In3GaS2Te4 (P1)

In3GaS2Te4 was derived from Ga2STe2 (Cc) by replacing 75% of the Ga by In in an ordered pattern.

r2SCAN: meta-GGA DFT (our DFT code), gave the structure
HSE06: hybrid DFT (VASP), at the r2SCAN geometry
PBEsol: plane-wave DFT (our DFT code), relaxed for itself

Computing times, on virtual CPUs of a shared AMD EPYC server
Method | k-points | One run
r2SCAN (our DFT code) | 5×5×4 | 3.4 min on 1 CPU
PBEsol (our DFT code) | 5×5×4 | 2 min on 1 CPU
TASK (GPAW) | 5×5×4 | not given
HSE06 (VASP) | 3×3×2 | not given
One run is the wall time to compute the 10-atom cell from scratch, at fixed geometry with those k-points, plus any analysis of its bands, orbitals and charges, which differs between methods.

Spin-orbit coupling is left out of the properties listed below, though the crystal holds Te. The formation energy's elemental references include the S8 molecule.

Triclinic, P1 (No. 1), with a = 7.299 Å, b = 7.328 Å, c = 8.255 Å, α = 116.1°, β = 90.3°, γ = 119.1°
S (0.742, 0.488, 0.386), (0.267, 0.147, 0.864)
In (0.003, 0.941, 0.996), (0.797, 0.263, 0.506), (0.309, 0.536, 0.996)
Ga (0.495, 0.559, 0.501)
Te (0.897, 0.475, 0.901), (0.404, 0.804, 0.392), (0.587, 0.849, 0.873), (0.111, 0.148, 0.394)

Property | r2SCAN | HSE06 | PBEsol
Band gap (eV) | 1.62 | 2.02 | 1.07
Formation energy (eV/atom) | −0.528 | n/a | −0.349
Volume per atom (Å³) | 33.23 | n/a | 31.51
Mean static permittivity | 11.8 | n/a | n/a
Bulk modulus (GPa) | n/a | n/a | 21
Harmonic-mean electron mass (m_e) | 0.193 | n/a | 0.149

In r2SCAN the gap is direct; the valence edge is mainly Te p and S p; the conduction edge is mainly In s and Te p. TASK in the program GPAW disagrees on the harmonic-mean electron mass, giving 0.289 m_e.

At 0 K, r2SCAN finds no imaginary vibration at the zone centre.